Relaxed structures: Sc3In

One point defect at a time was put into Sc3In: Sc vacancy; In vacancy. The perfect cell has 32 atoms. Its lattice was held, and the atoms relaxed.

A neutral Sc vacancy in Sc3In (Pm-3m), 32-atom cell, relaxed in PBEsol (GPAW):
{"group": "P4/mmm", "cell": {"a": 8.909, "c": 8.909}, "sites": [["In", "4j", 0.2551, 0.2551, 0], ["In", "4k", 0.2474, 0.2474, 0.5], ["Sc", "1b", 0, 0, 0.5], ["Sc", "1c", 0.5, 0.5, 0], ["Sc", "1d", 0.5, 0.5, 0.5], ["Sc", "2e", 0, 0.5, 0.5], ["Sc", "2f", 0, 0.5, 0], ["Sc", "8s", 0, 0.2446, 0.238], ["Sc", "8t", 0.2475, 0.5, 0.2505]]}

A neutral In vacancy in Sc3In (Pm-3m), 32-atom cell, relaxed in PBEsol (GPAW):
{"group": "Pm-3m", "cell": {"a": 8.909}, "sites": [["In", "1b", 0.5, 0.5, 0.5], ["In", "3c", 0, 0.5, 0.5], ["In", "3d", 0, 0, 0.5], ["Sc", "12i", 0, 0.2518, 0.2518], ["Sc", "12j", 0.2494, 0.2494, 0.5]]}
